Computed properties of Hf4Ni4Si3Ge (P-43m)

This crystal was modelled from HfNiSi (F-43m; itself made from CoSi2 by substitution) by replacing 25% of the Si by Ge in an ordered pattern.

How was it computed?
We optimised the atoms and lattice with plane-wave PBE in VASP, keeping the symmetry. We then ran r2SCAN (VASP) on the result. For comparison we relaxed it with the machine-learned potential MACE-MPA-0.

Computing times, on virtual CPUs of a shared server
Method | k-points | One run
PBE (VASP) | 5×5×5 | 2.1 min on 1 CPU
r2SCAN (VASP) | 5×5×5 | 3.2 min on 2 CPUs
MACE-MPA-0 | n/a | under 1 s on 1 CPU
One run is the wall time to compute the 12-atom cell from scratch, at fixed geometry with those k-points, plus any analysis of its bands, orbitals and charges, which differs between methods.

The properties listed below are for a state with no moment on Ni.

Where are the atoms?
The crystal is cubic (P-43m). Its primitive cell in JSON:
{"lattice_angstrom": [[0.0, 0.0, -5.8021], [0.0, -5.8021, 0.0], [-5.8021, 0.0, 0.0]], "species": ["Ge", "Si", "Si", "Si", "Ni", "Ni", "Ni", "Ni", "Hf", "Hf", "Hf", "Hf"], "fractional": [[0.75, 0.75, 0.75], [0.75, 0.25, 0.25], [0.25, 0.75, 0.25], [0.25, 0.25, 0.75], [0.0027, 0.0027, 0.0027], [0.0027, 0.4973, 0.4973], [0.4973, 0.0027, 0.4973], [0.4973, 0.4973, 0.0027], [0.25, 0.25, 0.25], [0.25, 0.75, 0.75], [0.75, 0.25, 0.75], [0.75, 0.75, 0.25]]}

What is known of its stability?
At 0 K, PBE finds no imaginary vibration at the zone centre.

What does the calculation predict?
Property | Method and value
Band gap (eV) | PBE gives 0.65, r2SCAN gives 0.76
Formation energy (eV/atom) | PBE gives −0.785, MACE-MPA-0 gives −0.759
Volume per atom (Å³) | PBE gives 16.28, MACE-MPA-0 gives 16.17
Bulk modulus (GPa) | MACE-MPA-0 gives 159

In PBE the gap is direct in this ordered cell; the valence edge is mainly Hf d and Ni p; the conduction edge is mainly Ni d and Hf d.